Relaxed structures: Li6NSb

In Li6NSb, every Sb atom was replaced by As or Bi. Each began in the structure of Li6NSb, and the atoms and the lattice relaxed within its symmetry.

Li6NBi (P-6m2), held on the lattice of Li6NSb, relaxed in PBEsol (Quantum ESPRESSO):
{"group": "P-6m2", "cell": {"a": 4.24, "c": 7.33}, "sites": [["Bi", "1d", "1/3", "2/3", 0.5], ["Li", "1e", "2/3", "1/3", 0], ["Li", "1f", "2/3", "1/3", 0.5], ["Li", "2g", 0, 0, 0.277], ["Li", "2h", "1/3", "2/3", 0.1476], ["N", "1a", 0, 0, 0]]}
